Relaxed structures: Mg3ZnCd2S4Se2

In Mg3ZnCd2S4Se2, every Cd atom was replaced by Hg or Pb. Each began in the structure of Mg3ZnCd2S4Se2, and the atoms and the lattice relaxed within its symmetry.

Mg3ZnCd2S4Se2 (P1), relaxed in PBEsol (GPAW):
12
Lattice="6.114 -3.511 -0.0039 6.1223 3.5254 -0.0053 -0.0049 -0.0013 6.5937" pbc="T T T"
Zn 2.125 -1.128 0.003
Cd 6.119 -1.257 0.11
S 2.117 1.052 0.84
S 10.064 1.192 0.833
Se 6.195 1.295 0.769
Mg 2.121 1.099 3.295
Mg 10.082 1.155 3.288
Cd 6.139 1.285 3.399
Se 6.109 -1.24 4.072
S 10.118 -1.124 4.136
S 2.101 -1.133 4.266
Mg 10.103 -1.118 6.58

Mg3ZnHg2S4Se2 (P1), relaxed in r2SCAN (VASP):
12
Lattice="6.1553 -3.5329 -0.0012 6.1595 3.5401 0.0007 -0.0002 0.0018 6.6664" pbc="T T T"
Zn 2.153 -1.135 0.008
Hg 6.162 -1.279 0.102
Se 6.221 1.324 0.75
S 2.168 1.043 0.88
S 10.1 1.161 0.878
Mg 2.145 1.109 3.335
Mg 10.139 1.153 3.334
Hg 6.185 1.305 3.422
Se 6.15 -1.276 4.09
S 10.151 -1.113 4.213
S 2.154 -1.115 4.327
Mg 10.16 -1.125 6.653

Mg3ZnPb2S4Se2 (P1), relaxed in r2SCAN (VASP):
12
Lattice="6.5839 -3.7002 -0.0005 6.6008 3.7295 -0.0063 -0.0039 -0.0053 6.4639" pbc="T T T"
Zn 2.351 -1.146 0.001
Mg 10.837 -1.142 0.012
Pb 6.577 -1.37 0.29
Se 6.66 1.661 0.557
S 2.529 1.031 0.824
S 10.592 1.146 0.823
Mg 2.343 1.146 3.247
Mg 10.825 1.191 3.244
Pb 6.619 1.404 3.518
Se 6.58 -1.602 3.799
S 2.52 -1.085 4.15
S 10.662 -1.079 4.055

Mg3ZnPb2S4Se2 (P1), held on the lattice of Mg3ZnCd2S4Se2, relaxed in PBEsol (GPAW):
12
Lattice="6.114 -3.511 -0.0039 6.1223 3.5254 -0.0053 -0.0049 -0.0013 6.5936" pbc="T T T"
Zn 8.061 2.316 0.051
Se 5.89 1.263 0.474
S 1.902 0.899 0.938
S 9.295 0.777 1.203
Pb 6.653 1.548 3.231
Mg 4.162 -2.291 3.319
Mg 2.472 1.216 3.265
Se 6.394 -1.177 3.813
S 10.345 -0.969 4.194
S 2.882 -0.765 4.629
Mg 9.733 -1.255 6.516
Pb 5.601 -1.485 6.552

Mg3ZnPb2S4Se2 (P1), held on the lattice of Mg3ZnCd2S4Se2, relaxed in r2SCAN (VASP) (doubtful: this method may have relaxed the cell to another structure than the given one):
12
Lattice="6.1576 -3.5262 -0.0025 6.1653 3.5395 -0.0042 -0.0036 -0.0016 6.6164" pbc="T T T"
Zn 2.186 -1.191 0.027
Mg 10.083 -1.206 -0.004
Pb 6.1 -1.482 0.118
Se 6.185 1.362 0.451
S 2.358 0.863 0.989
S 9.813 0.923 0.997
Mg 2.232 1.191 3.326
Mg 10.114 1.227 3.317
Pb 6.241 1.506 3.4
Se 6.176 -1.315 3.787
S 9.991 -0.916 4.275
S 2.447 -0.887 4.418
